Relaxed structures: Ta3Ga2N

The amount of P in Ta3Ga2N was varied, by putting it in place of one N atom in cells of 48 and 24 atoms. In each cell the atoms and the lattice relaxed.

Ta3Ga2N (P4132), relaxed in HSE06:
{"group": "P4_132", "cell": {"a": 6.977}, "sites": [["Ga", "8c", 0.0688, 0.0688, 0.0688], ["N", "4a", 0.125, 0.625, 0.875], ["Ta", "12d", 0.0458, 0.875, 0.7042]]}

P substituting for N in Ta3Ga2N (P4132), 12.5% P, relaxed in r2SCAN:
{"group": "R32", "cell": {"a": 9.948, "c": 24.37}, "sites": [["Ga", "6c", 0, 0, 0.1537], ["Ga", "6c", 0, 0, 0.3476], ["Ga", "18f", 0.0454, 0.4519, 0.8009], ["Ga", "18f", 0.0455, 0.4552, 0.3013], ["N", "3b", 0, 0, 0.5], ["N", "18f", 0.0086, 0.7602, 0.2494], ["P", "3a", 0, 0, 0], ["Ta", "9d", 0, 0.5755, 0], ["Ta", "9e", 0, 0.5832, 0.5], ["Ta", "18f", 0.0033, 0.1723, 0.7494], ["Ta", "18f", 0.0506, 0.8473, 0.9374], ["Ta", "18f", 0.0556, 0.8635, 0.4428]]}

P substituting for N in Ta3Ga2N (P4132), 12.5% P, relaxed in PBEsol:
{"group": "R32", "cell": {"a": 9.907, "c": 24.259}, "sites": [["Ga", "6c", 0, 0, 0.1526], ["Ga", "6c", 0, 0, 0.3461], ["Ga", "18f", 0.0449, 0.4553, 0.8015], ["Ga", "18f", 0.0451, 0.452, 0.301], ["N", "3a", 0, 0, 0], ["N", "18f", 0.009, 0.7602, 0.7494], ["P", "3b", 0, 0, 0.5], ["Ta", "9d", 0, 0.5841, 0], ["Ta", "9e", 0, 0.5757, 0.5], ["Ta", "18f", 0.0036, 0.1718, 0.2495], ["Ta", "18f", 0.0503, 0.8467, 0.4374], ["Ta", "18f", 0.0558, 0.8635, 0.9431]]}

P substituting for N in Ta3Ga2N (P4132), 25% P, relaxed in r2SCAN:
{"group": "R32", "cell": {"a": 10.02, "c": 12.281}, "sites": [["Ga", "6c", 0, 0, 0.3063], ["Ga", "18f", 0.0446, 0.5913, 0.3974], ["N", "9e", 0, 0.2394, 0.5], ["P", "3a", 0, 0, 0], ["Ta", "9d", 0, 0.4209, 0], ["Ta", "9e", 0, 0.8289, 0.5], ["Ta", "18f", 0.0522, 0.2025, 0.1256]]}

P substituting for N in Ta3Ga2N (P4132), 25% P, relaxed in PBEsol:
{"group": "R32", "cell": {"a": 9.981, "c": 12.219}, "sites": [["Ga", "6c", 0, 0, 0.3066], ["Ga", "18f", 0.0439, 0.5904, 0.3971], ["N", "9e", 0, 0.2395, 0.5], ["P", "3a", 0, 0, 0], ["Ta", "9d", 0, 0.4204, 0], ["Ta", "9e", 0, 0.8296, 0.5], ["Ta", "18f", 0.0523, 0.203, 0.1253]]}

P substituting for N in Ta3Ga2N (P4132), 25% P, relaxed in HSE06:
{"group": "R32", "cell": {"a": 10.016, "c": 12.28}, "sites": [["Ga", "6c", 0, 0, 0.3059], ["Ga", "18f", 0.0441, 0.5907, 0.3974], ["N", "9e", 0, 0.2394, 0.5], ["P", "3a", 0, 0, 0], ["Ta", "9d", 0, 0.4207, 0], ["Ta", "9e", 0, 0.8292, 0.5], ["Ta", "18f", 0.0525, 0.2031, 0.1255]]}
